Relaxed structures: SrAg2

The outermost plane of Ag on both faces of a (110) film of SrAg2 was replaced by Li, Al or Zn. The film has 12 atoms in its cell. They relaxed, at the in-plane lattice that an earlier step gave it.

A (110) film of SrAg2, about 8 Å thick, relaxed in PBE (VASP):
12
Lattice="6.205 0.0002 0 -0.5764 6.1782 0 0 0 20.8114" pbc="T T F"
Ag 3.95 3.747 6.686
Sr 0.738 5.358 7.365
Ag 5.917 2.124 8.074
Ag 3.867 5.899 8.462
Sr 2.861 2.681 9.504
Ag -0.193 3.966 10.247
Ag 2.009 5.686 10.565
Sr 5.736 0.793 11.307
Ag 4.154 3.753 12.35
Ag 2.68 1.35 12.738
Sr 1.078 4.294 13.446
Ag 4.071 5.905 14.125

A (110) film of SrAg2, about 8 Å thick, with Li for the outermost Ag, relaxed in PBE (VASP):
12
Lattice="6.205 0.0002 0 -0.5764 6.1782 0 0 0 20.4374" pbc="T T F"
Li 4.075 3.452 6.369
Sr 0.79 5.452 7.266
Ag 5.934 2.112 7.893
Ag 3.904 5.737 8.138
Sr 2.847 2.703 9.403
Ag -0.244 3.971 10.052
Ag 2.06 5.681 10.385
Sr 5.75 0.771 11.034
Ag 4.117 3.915 12.299
Ag 2.663 1.362 12.544
Sr 1.026 4.2 13.172
Li 4.523 0.022 14.069

A (110) film of SrAg2, about 8 Å thick, with Al for the outermost Ag, relaxed in PBE (VASP):
12
Lattice="6.205 0.0002 0 -0.5764 6.1782 0 0 0 20.4374" pbc="T T F"
Al 4.203 3.81 6.697
Sr 0.925 5.446 7.15
Ag 5.812 2.135 7.828
Ag 3.966 5.828 8.28
Sr 2.754 2.634 9.394
Ag -0.274 4.037 9.961
Ag 2.089 5.615 10.477
Sr 5.843 0.84 11.043
Ag 4.055 3.824 12.157
Ag 2.785 1.339 12.609
Sr 0.891 4.206 13.287
Al 3.818 5.842 13.741

A (110) film of SrAg2, about 8 Å thick, with Zn for the outermost Ag, relaxed in PBE (VASP):
12
Lattice="6.205 0.0002 0 -0.5764 6.1782 0 0 0 20.4374" pbc="T T F"
Zn 4.116 3.751 6.554
Sr 0.801 5.409 7.225
Ag 5.874 2.141 7.843
Ag 3.913 5.831 8.28
Sr 2.813 2.655 9.357
Ag -0.237 4.005 10.013
Ag 2.053 5.647 10.424
Sr 5.784 0.819 11.08
Ag 4.108 3.821 12.158
Ag 2.723 1.333 12.595
Sr 1.015 4.243 13.212
Zn 3.905 5.901 13.883
